Relaxed structures: AlB2N3

One point defect at a time was put into AlB2N3: N vacancy (site 2 of 6); Al vacancy (site 1 of 2). The perfect cell has 48 atoms. Its lattice was held, and the atoms relaxed.

A neutral N vacancy (site 2 of 6) in AlB2N3 (Pm), 48-atom cell, spin-polarized, relaxed in r2SCAN:
47
Lattice="4.8155 -5.4606 0.0134 4.8155 5.4606 0.0134 -4.7965 0 6.6791" pbc="T T T"
B 2.351 -1.535 0.047
Al 0.421 0 0.002
B 2.351 1.535 0.047
Al 4.844 -2.745 0.101
Al 4.803 0 0.099
Al 4.844 2.745 0.101
N 7.221 -1.351 1.628
N 7.221 1.351 1.628
N 2.365 -1.406 1.661
N 2.365 1.406 1.661
N 4.834 -2.723 1.93
N 0.052 0 1.881
N 4.83 0 1.916
N 4.834 2.723 1.93
B 3.139 -2.738 2.236
B 3.12 0 2.222
B 8.009 0 2.175
B 3.139 2.738 2.236
B 5.643 -1.372 2.324
B 5.643 1.372 2.324
B 0.825 -1.364 2.357
B 0.825 1.364 2.357
N 3.041 -2.724 3.75
N -1.766 0 3.701
N 3.028 0 3.73
N 3.041 2.724 3.75
N 0.957 -4.111 3.896
N 0.93 -1.365 3.926
N 0.93 1.365 3.926
N 0.957 4.111 3.896
B 6.465 0 4.16
B 1.682 -2.693 4.441
Al -0.851 -1.37 4.42
Al 3.995 -1.352 4.415
B 1.662 0 4.435
Al -0.851 1.37 4.42
Al 3.995 1.352 4.415
B 1.682 2.693 4.441
N 1.759 -2.619 6.065
N 1.748 0 6.066
N 1.759 2.619 6.065
N -1.013 -1.368 6.218
N 3.959 -1.304 6.206
N 3.959 1.304 6.206
N -1.013 1.368 6.218
B 2.491 -1.305 6.654
B 2.491 1.305 6.654

A neutral N vacancy (site 2 of 6) in AlB2N3 (Pm), 48-atom cell, spin-polarized, relaxed in PBEsol:
47
Lattice="4.8175 -5.4496 0.0136 4.8175 5.4496 0.0136 -4.7982 0 6.6752" pbc="T T T"
Al 4.85 -2.742 0.103
B 2.355 -1.541 0.051
Al 4.813 0 0.103
B 2.355 1.541 0.051
Al 4.85 2.742 0.103
N 7.219 -1.349 1.624
N 7.219 1.349 1.624
N 2.363 -1.402 1.656
N 2.363 1.402 1.656
N 4.833 -2.718 1.938
N 0.049 0 1.885
N 4.831 0 1.929
N 4.833 2.718 1.938
B 3.142 -2.735 2.228
B 3.121 0 2.213
B 8.012 0 2.169
B 3.142 2.735 2.228
B 5.646 -1.369 2.325
B 5.646 1.369 2.325
B 0.824 -1.36 2.354
B 0.824 1.36 2.354
N 3.036 -2.72 3.74
N -1.77 0 3.691
N 3.023 0 3.72
N 3.036 2.72 3.74
N 0.965 -4.098 3.898
N 0.939 -1.361 3.924
N 0.939 1.361 3.924
N 0.965 4.098 3.898
B 6.469 0 4.169
B 1.681 -2.691 4.438
Al -0.846 -1.367 4.416
Al 3.998 -1.35 4.41
B 1.662 0 4.432
Al -0.846 1.367 4.416
Al 3.998 1.35 4.41
B 1.681 2.691 4.438
N 1.766 -2.614 6.058
N 1.753 0 6.058
N 1.766 2.614 6.058
N -1.023 -1.363 6.219
N 3.953 -1.297 6.208
N 3.953 1.297 6.208
N -1.023 1.363 6.219
B 2.487 -1.301 6.652
Al -4.367 0 6.674
B 2.487 1.301 6.652

A neutral N vacancy (site 2 of 6) in AlB2N3 (Pm), 48-atom cell, spin-polarized, relaxed in HSE06:
47
Lattice="4.8034 -5.441 0.0193 4.8034 5.441 0.0193 -4.7763 0 6.6541" pbc="T T T"
Al 0.424 0 0.003
Al 4.832 -2.736 0.108
B 2.344 -1.531 0.052
Al 4.793 0 0.106
B 2.344 1.531 0.052
Al 4.832 2.736 0.108
N 7.201 -1.347 1.632
N 7.201 1.347 1.632
N 2.361 -1.401 1.659
N 2.361 1.401 1.659
N 4.823 -2.714 1.935
N 0.053 0 1.88
N 4.82 0 1.923
N 4.823 2.714 1.935
B 3.134 -2.728 2.23
B 3.115 0 2.215
B 7.993 0 2.174
B 3.134 2.728 2.23
B 5.636 -1.367 2.323
B 5.636 1.367 2.323
B 0.829 -1.359 2.351
B 0.829 1.359 2.351
N 3.035 -2.715 3.74
N -1.758 0 3.683
N 3.022 0 3.72
N 3.035 2.715 3.74
N 0.964 -4.095 3.889
N 0.936 -1.36 3.917
N 0.936 1.36 3.917
N 0.964 4.095 3.889
B 6.454 0 4.144
B 1.682 -2.685 4.432
Al -0.842 -1.366 4.405
Al 3.989 -1.347 4.406
B 1.662 0 4.424
Al 3.989 1.347 4.406
Al -0.842 1.366 4.405
B 1.682 2.685 4.432
N 1.753 0 6.049
N 1.765 -2.609 6.05
N 1.765 2.609 6.05
N -1.006 -1.362 6.2
N 3.953 -1.297 6.196
N 3.953 1.297 6.196
N -1.006 1.362 6.2
B 2.489 -1.3 6.639
B 2.489 1.3 6.639

A neutral Al vacancy (site 1 of 2) in AlB2N3 (Pm), 48-atom cell, spin-polarized, relaxed in r2SCAN:
47
Lattice="4.8155 -5.4606 0.0134 4.8155 5.4606 0.0134 -4.7965 0 6.6791" pbc="T T T"
Al 4.866 -2.59 0.116
Al 0.021 0 0.098
Al 4.866 2.59 0.116
N 2.369 -1.354 1.624
N 7.182 -1.371 1.62
N 2.369 1.354 1.624
N 7.182 1.371 1.62
N 4.836 -2.728 1.927
N 0.009 0 1.914
N 4.836 2.728 1.927
N 4.816 0 1.992
B 3.136 -2.727 2.22
B 3.129 0 2.183
B 7.941 0 2.225
B 3.136 2.727 2.22
B 0.828 -1.364 2.343
B 5.651 -1.377 2.334
B 0.828 1.364 2.343
B 5.651 1.377 2.334
N 3.052 -2.748 3.736
N -1.784 0 3.7
N 3.075 0 3.721
N 3.052 2.748 3.736
N 0.952 -4.103 3.895
N 0.962 -1.36 3.91
N 0.962 1.36 3.91
N 0.952 4.103 3.895
B 1.684 -2.729 4.42
Al 4.003 -1.385 4.404
Al -0.812 -1.327 4.417
B -3.147 0 4.399
B 1.688 0 4.399
Al -0.812 1.327 4.417
Al 4.003 1.385 4.404
B 1.684 2.729 4.42
N 1.754 -2.731 6.043
N -3.103 0 6.036
N 1.91 0 6.002
N 1.754 2.731 6.043
N 3.91 -1.422 6.217
N -0.949 -1.243 6.208
N -0.949 1.243 6.208
N 3.91 1.422 6.217
B 2.449 -1.403 6.671
B -2.367 -1.307 6.657
B -2.367 1.307 6.657
B 2.449 1.403 6.671

A neutral Al vacancy (site 1 of 2) in AlB2N3 (Pm), 48-atom cell, spin-polarized, relaxed in PBEsol (doubtful):
47
Lattice="4.8175 -5.4496 0.0136 4.8175 5.4496 0.0136 -4.7982 0 6.6752" pbc="T T T"
Al 4.878 -2.589 0.124
Al 0.026 0 0.103
Al 4.878 2.589 0.124
N 2.366 -1.355 1.621
N 7.183 -1.364 1.616
N 2.366 1.355 1.621
N 7.183 1.364 1.616
N 4.834 -2.724 1.94
N 0.011 0 1.926
N 4.834 2.724 1.94
N 4.81 0 1.971
B 3.136 -2.727 2.21
B 3.146 0 2.173
B 7.943 0 2.217
B 3.136 2.727 2.21
B 0.831 -1.362 2.345
B 5.643 -1.358 2.326
B 0.831 1.362 2.345
B 5.643 1.358 2.326
N 3.048 -2.744 3.727
N -1.787 0 3.695
N 3.07 0 3.711
N 3.048 2.744 3.727
N 0.962 -4.097 3.895
N 0.974 -1.361 3.912
N 0.974 1.361 3.912
N 0.962 4.097 3.895
B 1.686 -2.727 4.417
Al 4.01 -1.379 4.397
Al -0.804 -1.326 4.411
B -3.147 0 4.399
B 1.689 0 4.412
Al -0.804 1.326 4.411
Al 4.01 1.379 4.397
B 1.686 2.727 4.417
N 1.765 -2.73 6.036
N -3.095 0 6.033
N 1.9 0 6.002
N 1.765 2.73 6.036
N 3.906 -1.418 6.216
N -0.956 -1.255 6.211
N -0.956 1.255 6.211
N 3.906 1.418 6.216
B 2.441 -1.384 6.666
B -2.377 -1.31 6.661
B -2.377 1.31 6.661
B 2.441 1.384 6.666

A neutral Al vacancy (site 1 of 2) in AlB2N3 (Pm), 48-atom cell, spin-polarized, relaxed in HSE06 (doubtful):
47
Lattice="4.8034 -5.441 0.0193 4.8034 5.441 0.0193 -4.7763 0 6.6541" pbc="T T T"
Al 4.859 -2.584 0.124
Al 0.02 0 0.099
Al 4.859 2.584 0.124
N 2.363 -1.35 1.622
N 7.166 -1.366 1.624
N 2.363 1.35 1.622
N 7.166 1.366 1.624
N 4.825 -2.719 1.933
N 0.011 0 1.915
N 4.825 2.719 1.933
N 4.801 0 1.98
B 3.132 -2.719 2.213
B 3.125 0 2.177
B 7.924 0 2.224
B 3.132 2.719 2.213
B 0.831 -1.36 2.338
B 5.641 -1.371 2.334
B 0.831 1.36 2.338
B 5.641 1.371 2.334
N 3.047 -2.739 3.726
N -1.778 0 3.686
N 3.066 0 3.71
N 3.047 2.739 3.726
N 0.958 -4.088 3.885
N 0.969 -1.357 3.901
N 0.969 1.357 3.901
N 0.958 4.088 3.885
B 1.684 -2.723 4.409
Al 3.998 -1.379 4.394
Al -0.804 -1.322 4.399
B -3.136 0 4.384
B 1.687 0 4.387
Al -0.804 1.322 4.399
Al 3.998 1.379 4.394
B 1.684 2.723 4.409
N 1.765 -2.726 6.03
N -3.084 0 6.016
N 1.905 0 5.99
N 1.765 2.726 6.03
N 3.906 -1.418 6.205
N -0.937 -1.238 6.193
N -0.937 1.238 6.193
N 3.906 1.418 6.205
B -2.361 -1.304 6.639
B -2.361 1.304 6.639
B 2.451 -1.399 6.656
B 2.451 1.399 6.656
